Relaxed structures: ZnVO3

In ZnVO3, the spins of the V atoms were started parallel, alternating in sign from one plane of V to the next, or absent. Indices refer to the conventional cell of the ordered crystal (C2/c). The atoms, the lattice and the sizes of the moments relaxed in each state.

ZnVO3 (C2/c), spins ferromagnetic, unstable to distortion according to a learned potential, relaxed in PBEsol (VASP):
{"group": "C2/c", "cell": {"a": 9.789, "b": 8.72, "c": 5.023, "beta": 97.55}, "sites": [["O", "8f", 0.1003, 0.265, 0.0874], ["O", "8f", 0.1069, 0.4109, 0.6139], ["O", "8f", 0.1247, 0.0944, 0.6457], ["V", "4e", 0, 0.2196, 0.75], ["V", "4e", 0, 0.4187, 0.25], ["Zn", "8f", 0.195, 0.104, 0.2959]]}

ZnVO3 (started in C2/c), spins alternating (001) planes, relaxed in r2SCAN (VASP):
{"group": "C2", "cell": {"a": 9.769, "b": 8.643, "c": 5.148, "beta": 97.07}, "sites": [["O", "4c", 0.1013, 0.2568, 0.3454], ["O", "4c", 0.1013, 0.7433, 0.8452], ["O", "4c", 0.1029, 0.4154, 0.8649], ["O", "4c", 0.103, 0.5845, 0.3654], ["O", "4c", 0.1278, 0.8992, 0.3943], ["O", "4c", 0.1279, 0.1008, 0.8944], ["V", "2a", 0, 0.224, 0], ["V", "2a", 0, 0.5936, 0], ["V", "2b", 0, 0.4064, 0.5], ["V", "2b", 0, 0.776, 0.5], ["Zn", "4c", 0.1976, 0.903, 0.0522], ["Zn", "4c", 0.1976, 0.097, 0.5522]]}

ZnVO3 (C2/c), spins alternating (001) planes, relaxed in PBEsol (VASP):
{"group": "C2/c", "cell": {"a": 9.779, "b": 8.653, "c": 5.056, "beta": 96.7}, "sites": [["O", "8f", 0.1029, 0.2628, 0.5893], ["O", "8f", 0.1048, 0.4125, 0.1174], ["O", "8f", 0.1242, 0.0967, 0.1411], ["V", "4e", 0, 0.2224, 0.25], ["V", "4e", 0, 0.4122, 0.75], ["Zn", "8f", 0.1979, 0.1015, 0.7944]]}

ZnVO3 (C2/c), no spin, relaxed in r2SCAN (VASP):
{"group": "C2/c", "cell": {"a": 9.834, "b": 8.75, "c": 4.949, "beta": 96.07}, "sites": [["O", "8f", 0.0993, 0.2697, 0.0809], ["O", "8f", 0.1104, 0.4087, 0.6155], ["O", "8f", 0.1231, 0.0915, 0.6398], ["V", "4e", 0, 0.2157, 0.75], ["V", "4e", 0, 0.4296, 0.25], ["Zn", "8f", 0.1955, 0.1091, 0.2816]]}

ZnVO3 (C2/c), no spin, relaxed in PBEsol (VASP):
{"group": "C2/c", "cell": {"a": 9.847, "b": 8.743, "c": 4.915, "beta": 96.58}, "sites": [["O", "8f", 0.0991, 0.2709, 0.0835], ["O", "8f", 0.1105, 0.4088, 0.6164], ["O", "8f", 0.1228, 0.0914, 0.6418], ["V", "4e", 0, 0.2159, 0.75], ["V", "4e", 0, 0.4301, 0.25], ["Zn", "8f", 0.1953, 0.1094, 0.2838]]}
